Relaxed structures: WPt2Cu

Films of WPt2Cu with (110) faces were cut to different thicknesses. Each has the bulk's composition, and bare surfaces. The in-plane lattice was held at the bulk's, and all atoms relaxed.

The (110) surface of WPt2Cu (P4/mmm), 3.9 Å film, relaxed in r2SCAN (VASP):
8
Lattice="7.4543 0 0 0 3.9323 0 0 0 14.9523" pbc="T T F"
Pt 1.846 0 6.469
Pt 5.608 0 6.469
W 0 1.966 6.622
Cu 3.727 1.966 6.654
W 0 0 8.331
Cu 3.727 0 8.298
Pt 1.846 1.966 8.484
Pt 5.608 1.966 8.484

The (110) surface of WPt2Cu (P4/mmm), 3.9 Å film, relaxed in PBEsol (VASP):
8
Lattice="7.42 0 0 0 3.9091 0 0 0 14.9523" pbc="T T F"
Pt 1.854 0 6.494
Pt 5.566 0 6.494
W 0 1.955 6.621
Cu 3.71 1.955 6.625
W 0 0 8.331
Cu 3.71 0 8.327
Pt 1.854 1.955 8.458
Pt 5.566 1.955 8.458

The (110) surface of WPt2Cu (P4/mmm), 5.9 Å film, relaxed in r2SCAN (VASP):
12
Lattice="7.4543 0 0 0 3.9323 0 0 0 16.9045" pbc="T T F"
Pt 1.808 0 6.451
Pt 5.647 0 6.451
W 0 1.966 6.582
Cu 3.727 1.966 6.574
W 0 0 8.452
Cu 3.727 0 8.452
Pt 1.892 1.966 8.452
Pt 5.562 1.966 8.452
W 0 1.966 10.323
Cu 3.727 1.966 10.33
Pt 1.808 0 10.454
Pt 5.647 0 10.454

The (110) surface of WPt2Cu (P4/mmm), 5.9 Å film, relaxed in PBEsol (VASP):
12
Lattice="7.42 0 0 0 3.9091 0 0 0 16.9045" pbc="T T F"
Pt 1.815 0 6.477
Pt 5.605 0 6.477
W 0 1.955 6.585
Cu 3.71 1.955 6.574
W 0 0 8.452
Cu 3.71 0 8.452
Pt 1.884 1.955 8.452
Pt 5.536 1.955 8.452
W 0 1.955 10.32
Cu 3.71 1.955 10.331
Pt 1.815 0 10.428
Pt 5.605 0 10.428

The (110) surface of WPt2Cu (P4/mmm), 7.8 Å film, relaxed in r2SCAN (VASP):
16
Lattice="7.4543 0 0 0 3.9323 0 0 0 18.8568" pbc="T T F"
Pt 1.854 0 6.471
Pt 5.6 0 6.471
Cu 3.727 1.966 6.52
W 0 1.966 6.59
W 0 0 8.371
Cu 3.727 0 8.37
Pt 1.919 1.966 8.458
Pt 5.535 1.966 8.458
Pt 1.919 0 10.398
Pt 5.535 0 10.398
W 0 1.966 10.485
Cu 3.727 1.966 10.487
W 0 0 12.267
Cu 3.727 0 12.337
Pt 1.854 1.966 12.386
Pt 5.6 1.966 12.386

The (110) surface of WPt2Cu (P4/mmm), 7.8 Å film, relaxed in PBEsol (VASP):
16
Lattice="7.42 0 0 0 3.9091 0 0 0 18.8568" pbc="T T F"
Pt 1.858 0 6.5
Pt 5.562 0 6.5
Cu 3.71 1.955 6.532
W 0 1.955 6.598
W 0 0 8.384
Cu 3.71 0 8.391
Pt 1.907 1.955 8.463
Pt 5.513 1.955 8.463
Pt 1.907 0 10.394
Pt 5.513 0 10.394
W 0 1.955 10.473
Cu 3.71 1.955 10.466
W 0 0 12.258
Cu 3.71 0 12.325
Pt 1.858 1.955 12.357
Pt 5.562 1.955 12.357
